Relaxed structures: HgZn2Te3

One point defect at a time was put into HgZn2Te3: Hg-on-Te antisite (4-fold site); H interstitial. The perfect cell has 24 atoms. Its lattice was held, and the atoms relaxed.

A neutral Hg-on-Te antisite (4-fold site) in HgZn2Te3 (C2), 24-atom cell, relaxed in r2SCAN (VASP):
24
Lattice="0 -8.5546 0 -7.8191 4.2773 0.2524 0.328 4.2773 -10.1042" pbc="T T T"
Te -7.435 2.02 -9.83
Zn -1.506 -3.334 -8.52
Zn -5.453 -1.162 -8.307
Zn -5.38 3.067 -8.334
Zn -0.795 0.944 -7.992
Te -1.874 -1.185 -6.957
Te -1.817 3.151 -6.851
Te -5.856 5.19 -6.776
Te -5.678 1.005 -6.703
Hg 0.164 -5.274 -5.052
Hg 0.164 -1.741 -5.052
Hg -3.594 0.689 -4.974
Hg -3.897 -3.588 -4.878
Te -1.813 -3.273 -3.149
Te -1.635 0.913 -3.076
Te -5.674 -1.126 -3.001
Te -5.617 3.092 -2.895
Zn -6.696 -3.333 -1.859
Zn -2.038 -5.439 -1.545
Zn -2.111 -1.211 -1.518
Zn -5.985 0.943 -1.331
Te -0.056 -2.257 -0.021
Hg -3.91 -5.064 0.126
Te -3.91 -0.137 0.126

A neutral Hg-on-Te antisite (4-fold site) in HgZn2Te3 (C2), 24-atom cell, relaxed in PBEsol (VASP):
24
Lattice="0 -8.4891 0 -7.6956 4.2445 0.1777 0.2336 4.2445 -9.8805" pbc="T T T"
Te -7.415 2.049 -9.659
Zn -1.562 -3.324 -8.305
Zn -5.386 3.085 -8.169
Zn -5.498 -1.189 -8.113
Zn -0.987 0.893 -7.918
Te -2.034 -1.188 -6.81
Te -1.924 3.102 -6.696
Te -5.714 1 -6.605
Te -5.951 5.14 -6.598
Hg 0.117 -5.275 -4.94
Hg -3.822 -3.575 -4.863
Hg 0.117 -1.618 -4.94
Hg -3.64 0.669 -4.839
Te -1.748 -3.244 -3.098
Te -1.511 0.895 -3.105
Te -5.538 -1.143 -3.007
Te -5.428 3.057 -2.893
Zn -6.475 -3.352 -1.785
Zn -1.964 -5.433 -1.589
Zn -2.076 -1.159 -1.534
Zn -5.9 0.92 -1.397
Te -0.047 -2.196 -0.044
Hg -3.848 -5.016 0.089
Te -3.848 -0.076 0.089

A neutral H interstitial in HgZn2Te3 (C2), 24-atom cell, relaxed in r2SCAN (VASP):
25
Lattice="0 -8.5546 0 -7.8191 4.2773 0.2524 0.328 4.2773 -10.1042" pbc="T T T"
Te 0.296 1.895 -10.096
Te -3.654 4.056 -9.974
Zn -1.516 -3.517 -8.477
Zn -1.551 0.823 -8.465
Zn -5.472 -1.298 -8.358
Zn -5.519 2.976 -8.358
Te -1.822 -1.328 -6.933
Te -1.921 2.943 -6.889
Te -5.926 0.844 -6.845
Te -5.757 5.131 -6.788
Hg -3.672 0.446 -5.308
Hg -7.582 -1.485 -4.959
Hg -3.813 -3.732 -4.899
Hg -7.646 2.733 -4.848
H -0.777 1.1 -3.687
Te -1.754 -3.418 -3.134
Te -5.683 -1.278 -2.993
Te -5.717 3.005 -2.964
Te -2.245 0.851 -2.894
Zn -2.061 -5.424 -1.442
Zn -6.035 -3.41 -1.433
Zn -2.142 -1.438 -1.419
Zn -6.068 0.821 -1.441
Te -0.084 -6.632 -0.056
Te -3.979 -4.441 0.127

A neutral H interstitial in HgZn2Te3 (C2), 24-atom cell, relaxed in PBEsol (VASP):
25
Lattice="0 -8.4891 0 -7.6956 4.2445 0.1777 0.2336 4.2445 -9.8805" pbc="T T T"
Te 0.214 1.9 -9.879
Te -3.684 -0.122 -9.786
Te -3.669 4.055 -9.781
Zn -1.56 -3.491 -8.264
Zn -1.587 0.801 -8.277
Zn -5.447 -1.315 -8.213
Zn -5.498 2.921 -8.211
Te -1.948 -1.31 -6.75
Te -5.988 0.808 -6.703
Te -2.028 2.909 -6.729
Te -5.772 5.068 -6.664
Hg -3.733 0.509 -5.17
Hg 0.101 -1.534 -4.983
Hg -7.513 -1.533 -4.909
Hg -3.791 -3.771 -4.816
H -0.772 1.263 -3.765
Te -1.674 -3.414 -3.126
Te -5.524 -1.271 -3.008
Te -5.61 2.988 -2.983
Te -2.197 0.837 -2.855
Zn -5.939 -3.378 -1.469
Zn -5.952 0.805 -1.478
Zn -2.037 -5.39 -1.433
Zn -2.141 -1.471 -1.427
Te -0.078 -6.562 -0.049
